W5Ru (Cmmm)

W5Ru was derived from W5Ag (Cmmm; itself made from W by substitution) by replacing Ag by Ru.

We optimised the atoms and lattice with plane-wave r2SCAN in our DFT code, keeping the symmetry. For comparison we relaxed it with PBEsol (our DFT code).

Computing times, on virtual CPUs of a shared AMD EPYC server
Method | k-points | One run
r2SCAN (our DFT code) | 10×10×9 | 66 s on 1 CPU
PBEsol (our DFT code) | 10×10×9 | 42 s on 1 CPU
v2-sregTM (VASP) | 10×10×9 | not given
TPSS (VASP) | 10×10×9 | not given
HSE06 (our DFT code) | 8×8×7 | 54 s on 6 CPUs
One run is the wall time to compute the 6-atom cell from scratch, at fixed geometry with those k-points, plus any analysis of its bands, orbitals and charges, which differs between methods.

The plasma energy is the unscreened one, from the bands' slopes on the Fermi surface, which was sampled on a fine grid of its own, and not on the k-mesh. It is not the plasmon's energy, which is shifted by transitions between bands. Among metals that have been measured, Drude fits to optical data mostly come within 10% of such values for simple and noble metals. They are up to about 40% lower for transition metals and their compounds, and lower still for strongly correlated ones. The mean over directions is a root mean square. Spin-orbit coupling can matter with W: in tests on metals with 5d elements, it lowered the plasma energy by 5% typically and 17% at most. The resistivity is only the part that phonons cause in a perfect, ordered crystal, by the Boltzmann equation with harmonic phonons and no thermal expansion. In tests, half of 74 compounds measured 1.1 to 2 times r2SCAN's value, or 1.2 to 2.1 times PBEsol's, in part from their defects. A quarter measured more, carbides often several times as much, and a few about a third less than was computed. Spin-orbit coupling is left out, and can matter with W: in tests with Ta, W, Re, Ir and Pt, leaving it out put the resistivity 4 to 36% low. The mean over directions is the inverse of the mean conductivity, and is near a polycrystal's value.

{"space_group": "Cmmm (No. 65)", "abc_angstrom": [4.459, 9.432, 4.453], "angles": [90, 90, 90], "sites": [["Ru", "2a", 0, 0, 0], ["W", "4i", 0, 0.3302, 0], ["W", "2c", 0, 0.5, 0.5], ["W", "4j", 0, 0.1688, 0.5]]}

Property | Method and value
Formation energy (eV/atom) | r2SCAN gives 0.141, PBEsol gives 0.139
Volume per atom (Å³) | r2SCAN gives 15.61, PBEsol gives 15.39
Resistivity from phonons at 300 K (mean over directions), in μΩ cm | r2SCAN gives 20.5, PBEsol gives 23.9
Drude plasma energy (mean over directions), in eV | r2SCAN gives 6.71, PBEsol gives 6.84

It has no band gap in r2SCAN, and the states at the Fermi level are mainly W d and Ru d. It has none in HSE06 either.

At 0 K, r2SCAN finds no imaginary vibration in a supercell of 162 atoms. In r2SCAN it is unstable against its elements.